Relaxed structures: Sb2Se3

In Sb2Se3, every Sb atom was replaced by In or Bi. Each began in the structure of Sb2Se3, and the atoms and the lattice relaxed within its symmetry.

In2Se3 (R-3m), unstable to distortion according to a learned potential, relaxed in PBE+D3(BJ) (Quantum ESPRESSO):
{"group": "R-3m", "cell": {"a": 3.976, "c": 27.182}, "sites": [["In", "6c", 0, 0, 0.4012], ["Se", "3a", 0, 0, 0], ["Se", "6c", 0, 0, 0.2158]]}

Bi2Se3 (R-3m), relaxed in PBE+D3(BJ) (Quantum ESPRESSO):
{"group": "R-3m", "cell": {"a": 4.144, "c": 28.353}, "sites": [["Bi", "6c", 0, 0, 0.401], ["Se", "3a", 0, 0, 0], ["Se", "6c", 0, 0, 0.2101]]}

In2Se3 (R-3m), held on the lattice of Sb2Se3, relaxed in PBE+D3(BJ) (Quantum ESPRESSO):
{"group": "R-3m", "cell": {"a": 4.025, "c": 27.946}, "sites": [["In", "6c", 0, 0, 0.3999], ["Se", "3a", 0, 0, 0], ["Se", "6c", 0, 0, 0.219]]}
